Relaxed structures: BiOBr

A uniaxial stress strained BiOBr along [100]. Positive strain is tensile. The atoms and the rest of the lattice relaxed, so that the only stress is the imposed one.

BiOBr (P4/nmm), relaxed in r2SCAN+D4 (VASP):
{"group": "P4/nmm", "origin": 2, "cell": {"a": 3.917, "c": 8.239}, "sites": [["Bi", "2c", 0.25, 0.25, 0.8485], ["Br", "2c", 0.25, 0.25, 0.34], ["O", "2a", 0.25, 0.75, 0]]}

BiOBr (P4/nmm), relaxed in optB88-vdW (CP2K):
{"group": "P4/nmm", "origin": 2, "cell": {"a": 4.005, "c": 8.22}, "sites": [["Bi", "2c", 0.25, 0.25, 0.845], ["Br", "2c", 0.25, 0.25, 0.3475], ["O", "2a", 0.25, 0.75, 0]]}

BiOBr (P4/nmm), -0.75% uniaxial strain along [100], relaxed in r2SCAN+D3(BJ) (VASP):
{"group": "Pmmn", "origin": 2, "cell": {"a": 3.893, "b": 3.935, "c": 8.194}, "sites": [["Bi", "2b", 0.25, 0.75, 0.1529], ["Br", "2b", 0.25, 0.75, 0.6576], ["O", "2a", 0.25, 0.25, 0.0007]]}

BiOBr (P4/nmm), -0.75% uniaxial strain along [100], relaxed in rev-vdW-DF2 (VASP):
{"group": "Pmmn", "origin": 2, "cell": {"a": 3.915, "b": 3.956, "c": 8.2}, "sites": [["Bi", "2b", 0.25, 0.75, 0.1542], ["Br", "2b", 0.25, 0.75, 0.6558], ["O", "2a", 0.25, 0.25, 0.0008]]}

BiOBr (P4/nmm), -0.75% uniaxial strain along [100], relaxed in r2SCAN+D4 (VASP):
{"group": "Pmmn", "origin": 2, "cell": {"a": 3.887, "b": 3.928, "c": 8.269}, "sites": [["Bi", "2b", 0.25, 0.75, 0.1513], ["Br", "2b", 0.25, 0.75, 0.6602], ["O", "2a", 0.25, 0.25, 0.0008]]}

BiOBr (P4/nmm), -0.75% uniaxial strain along [100], relaxed in optB88-vdW (CP2K):
{"group": "Pmmn", "origin": 2, "cell": {"a": 3.975, "b": 4.018, "c": 8.244}, "sites": [["Bi", "2b", 0.25, 0.75, 0.1549], ["Br", "2b", 0.25, 0.75, 0.6526], ["O", "2a", 0.25, 0.25, 0.0012]]}

BiOBr (P4/nmm), +0.75% uniaxial strain along [100], relaxed in r2SCAN+D3(BJ) (VASP):
{"group": "Pmmn", "origin": 2, "cell": {"a": 3.911, "b": 3.952, "c": 8.137}, "sites": [["Bi", "2b", 0.25, 0.75, 0.1532], ["Br", "2b", 0.25, 0.75, 0.6573], ["O", "2a", 0.25, 0.25, 0.0007]]}

BiOBr (P4/nmm), +0.75% uniaxial strain along [100], relaxed in rev-vdW-DF2 (VASP):
{"group": "Pmmn", "origin": 2, "cell": {"a": 3.933, "b": 3.974, "c": 8.139}, "sites": [["Bi", "2b", 0.25, 0.75, 0.1545], ["Br", "2b", 0.25, 0.75, 0.6554], ["O", "2a", 0.25, 0.25, 0.0008]]}

BiOBr (P4/nmm), +0.75% uniaxial strain along [100], relaxed in r2SCAN+D4 (VASP):
{"group": "Pmmn", "origin": 2, "cell": {"a": 3.906, "b": 3.946, "c": 8.209}, "sites": [["Bi", "2b", 0.25, 0.75, 0.1516], ["Br", "2b", 0.25, 0.75, 0.6599], ["O", "2a", 0.25, 0.25, 0.0007]]}

BiOBr (P4/nmm), +0.75% uniaxial strain along [100], relaxed in optB88-vdW (CP2K):
{"group": "Pmmn", "origin": 2, "cell": {"a": 3.993, "b": 4.035, "c": 8.19}, "sites": [["Bi", "2b", 0.25, 0.75, 0.1552], ["Br", "2b", 0.25, 0.75, 0.6523], ["O", "2a", 0.25, 0.25, 0.0011]]}

BiOBr (P4/nmm), +1.5% uniaxial strain along [100], relaxed in r2SCAN+D3(BJ) (VASP):
{"group": "Pmmn", "origin": 2, "cell": {"a": 3.9, "b": 3.982, "c": 8.107}, "sites": [["Bi", "2b", 0.25, 0.75, 0.1533], ["Br", "2b", 0.25, 0.75, 0.6572], ["O", "2a", 0.25, 0.25, 0.0014]]}

BiOBr (P4/nmm), +1.5% uniaxial strain along [100], relaxed in rev-vdW-DF2 (VASP):
{"group": "Pmmn", "origin": 2, "cell": {"a": 3.922, "b": 4.004, "c": 8.107}, "sites": [["Bi", "2b", 0.25, 0.75, 0.1547], ["Br", "2b", 0.25, 0.75, 0.6551], ["O", "2a", 0.25, 0.25, 0.0015]]}

BiOBr (P4/nmm), +1.5% uniaxial strain along [100], relaxed in LDA (GPAW):
{"group": "Pmmn", "origin": 2, "cell": {"a": 3.855, "b": 3.935, "c": 7.824}, "sites": [["Bi", "2b", 0.25, 0.75, 0.1578], ["Br", "2b", 0.25, 0.75, 0.6512], ["O", "2a", 0.25, 0.25, 0.0015]]}

BiOBr (P4/nmm), +1.5% uniaxial strain along [100], relaxed in r2SCAN+D4 (VASP):
{"group": "Pmmn", "origin": 2, "cell": {"a": 3.895, "b": 3.975, "c": 8.178}, "sites": [["Bi", "2b", 0.25, 0.75, 0.1518], ["Br", "2b", 0.25, 0.75, 0.6597], ["O", "2a", 0.25, 0.25, 0.0015]]}

BiOBr (P4/nmm), +1.5% uniaxial strain along [100], relaxed in optB88-vdW (CP2K):
{"group": "Pmmn", "origin": 2, "cell": {"a": 3.982, "b": 4.065, "c": 8.161}, "sites": [["Bi", "2b", 0.25, 0.75, 0.1554], ["Br", "2b", 0.25, 0.75, 0.6522], ["O", "2a", 0.25, 0.25, 0.0019]]}

BiOBr (P4/nmm), +1.5% uniaxial strain along [100], other dimensions held, relaxed in r2SCAN+D3(BJ) (VASP):
{"group": "Pmmn", "origin": 2, "cell": {"a": 3.923, "b": 3.982, "c": 8.166}, "sites": [["Bi", "2b", 0.25, 0.75, 0.1519], ["Br", "2b", 0.25, 0.75, 0.6594], ["O", "2a", 0.25, 0.25, 0.001]]}

BiOBr (P4/nmm), +1.5% uniaxial strain along [100], other dimensions held, relaxed in rev-vdW-DF2 (VASP):
{"group": "Pmmn", "origin": 2, "cell": {"a": 3.945, "b": 4.004, "c": 8.169}, "sites": [["Bi", "2b", 0.25, 0.75, 0.1532], ["Br", "2b", 0.25, 0.75, 0.6575], ["O", "2a", 0.25, 0.25, 0.0011]]}

BiOBr (P4/nmm), +1.5% uniaxial strain along [100], other dimensions held, relaxed in r2SCAN+D4 (VASP):
{"group": "Pmmn", "origin": 2, "cell": {"a": 3.917, "b": 3.975, "c": 8.241}, "sites": [["Bi", "2b", 0.25, 0.75, 0.1502], ["Br", "2b", 0.25, 0.75, 0.6622], ["O", "2a", 0.25, 0.25, 0.001]]}

BiOBr (P4/nmm), +1.5% uniaxial strain along [100], other dimensions held, relaxed in optB88-vdW (CP2K):
{"group": "Pmmn", "origin": 2, "cell": {"a": 4.005, "b": 4.065, "c": 8.219}, "sites": [["Bi", "2b", 0.25, 0.75, 0.154], ["Br", "2b", 0.25, 0.75, 0.6542], ["O", "2a", 0.25, 0.25, 0.0014]]}
